Relaxed structures: CoAl

The crystal structure of CoAl was changed from Cm to CsCl type or CuPt type. The composition was held, and the atoms and the lattice relaxed within each structure's symmetry.

CoAl (Cm), spin-polarized, relaxed in rev-vdW-DF2 (VASP):
{"group": "Cm", "cell": {"a": 8.874, "b": 2.725, "c": 6.203, "beta": 107.9}, "sites": [["Al", "2a", 0.1562, 0.5, 0.3726], ["Al", "2a", 0.3189, 0, 0.1229], ["Al", "2a", 0.3755, 0, 0.7226], ["Co", "2a", 0.0301, 0, 0.0409], ["Co", "2a", 0.1626, 0.5, 0.7823], ["Co", "2a", 0.4567, 0.5, 0.4587]]}

CoAl (Cm), spin-polarized, relaxed in LDA (SIESTA) (doubtful):
{"group": "Cm", "cell": {"a": 8.753, "b": 2.678, "c": 6.112, "beta": 107.91}, "sites": [["Al", "2a", 0.1567, 0.5, 0.3728], ["Al", "2a", 0.3194, 0, 0.1228], ["Al", "2a", 0.3745, 0, 0.7223], ["Co", "2a", 0.0307, 0, 0.0403], ["Co", "2a", 0.1615, 0.5, 0.7825], ["Co", "2a", 0.4572, 0.5, 0.4593]]}

CoAl (Pm-3m), relaxed in rev-vdW-DF2 (VASP):
{"group": "Pm-3m", "cell": {"a": 2.836}, "sites": [["Al", "1a", 0, 0, 0], ["Co", "1b", 0.5, 0.5, 0.5]]}

CoAl (R-3m), spin-polarized, relaxed in rev-vdW-DF2 (VASP):
{"group": "R-3m", "cell": {"a": 2.702, "c": 11.525}, "sites": [["Al", "3a", 0, 0, 0], ["Co", "3b", 0, 0, 0.5]]}
